Relaxed structures: Bi3SbTe6

Biaxial strain was applied to a sheet of Bi3SbTe6 in its plane. Positive strain is tensile. Only the atoms relaxed in the strained cells.

A sheet of Bi3SbTe6, +0.5% biaxial strain in its plane, relaxed in PBEsol (VASP):
10
Lattice="4.3365 0 0 0 7.5282 0 0 0 20.4921" pbc="T T F"
Te 0 2.499 6.54
Te 2.168 6.291 6.526
Bi 0 5.015 8.229
Bi 2.168 1.256 8.287
Te 2.168 3.786 10.286
Te 0 7.506 10.306
Bi 0 2.501 12.275
Sb 2.168 6.287 12.272
Te 0 5.089 13.939
Te 2.168 1.174 13.975

A sheet of Bi3SbTe6, +1% biaxial strain in its plane, relaxed in PBEsol (VASP):
10
Lattice="4.3581 0 0 0 7.5656 0 0 0 20.4921" pbc="T T F"
Te 2.179 6.321 6.547
Te 0 2.512 6.559
Bi 0 5.039 8.239
Bi 2.179 1.261 8.297
Te 2.179 3.803 10.287
Te 0 7.545 10.305
Bi 0 2.514 12.266
Sb 2.179 6.319 12.262
Te 0 5.117 13.919
Te 2.179 1.18 13.955

A sheet of Bi3SbTe6, +2% biaxial strain in its plane, relaxed in PBEsol (VASP):
10
Lattice="4.4012 0 0 0 7.6405 0 0 0 20.4921" pbc="T T F"
Te 0 2.538 6.598
Te 2.201 6.381 6.588
Bi 2.201 1.273 8.315
Bi 0 5.086 8.26
Te 2.201 3.837 10.288
Te 0 7.624 10.303
Bi 0 2.54 12.248
Sb 2.201 6.384 12.241
Te 2.201 1.189 13.916
Te 0 5.172 13.878
